Crystal record: Sc3VHf3N8 (R-3m)

This crystal was derived from Sc3CrHf3N8 (R-3m) by replacing Cr by V.

Method
PBEsol: plane-wave DFT (VASP), gave the structure
MACE-MPA-0: machine-learned potential, relaxed for itself

Computing times, on virtual CPUs of a shared Intel Xeon server
Method | k-points | One run
PBEsol (VASP) | 6×6×6 | not given
r2SCAN (Quantum ESPRESSO) | 6×6×6 | 14 min on 16 CPUs
MVS (VASP) | 6×6×6 | not given
HSEsol (VASP) | 3×3×3 | not given
MACE-MPA-0 | n/a | under 1 s on 1 CPU
PBEsol+DMFT (w2dynamics) | 6×6×6 | not given
One run is the wall time to compute the 15-atom cell from scratch, at fixed geometry with those k-points, plus any analysis of its bands, orbitals and charges, which differs between methods. DMFT's k-points and times are for primitive cells, which can have fewer atoms, and one run covers its bands and all the iterations of its loop.

The density of states is a broadened average over interpolated bands, and can be 20% or more from the value at the Fermi level itself.

Structure
The crystal is trigonal (R-3m). Its primitive cell in POSCAR format:
Sc3VHf3N8
1.0
3.112 1.7967 5.1192
-3.112 1.7967 5.1192
0 -3.5934 5.1192
N Sc V Hf
8 3 1 3
Direct
0.2512 0.2512 0.2512
0.7488 0.7488 0.7488
0.2321 0.7632 0.2321
0.7679 0.2368 0.7679
0.2321 0.2321 0.7632
0.7679 0.7679 0.2368
0.7632 0.2321 0.2321
0.2368 0.7679 0.7679
0 0 0.5
0.5 0 0
0 0.5 0
0 0 0
0.5 0.5 0
0 0.5 0.5
0.5 0 0.5

Properties
Formation energy (eV/atom): PBEsol gives −1.826, MACE-MPA-0 gives −1.719
Volume per atom (Å³): PBEsol gives 11.45, MACE-MPA-0 gives 11.73
Bulk modulus (GPa): MACE-MPA-0 gives 213
Density of states within 0.4 eV of E_F (states/eV per atom): PBEsol gives 0.33

It has no band gap in PBEsol. The hybrid HSE06 in the program VASP has no result, as it failed a test of convergence. Dynamical mean-field theory (PBEsol+DMFT in w2dynamics; U = 5.8 eV and J = 0.64 eV on V d; a static U of 6 eV on N p) describes the paramagnet at 600 K. Such results depend on U and J, and some true Mott insulators stay metals. The paramagnet is a Fermi liquid. It has a mass enhancement of 1.4 and no large unscreened d moment.

Stability
At 0 K, MACE-MPA-0 finds no imaginary vibration at the zone centre.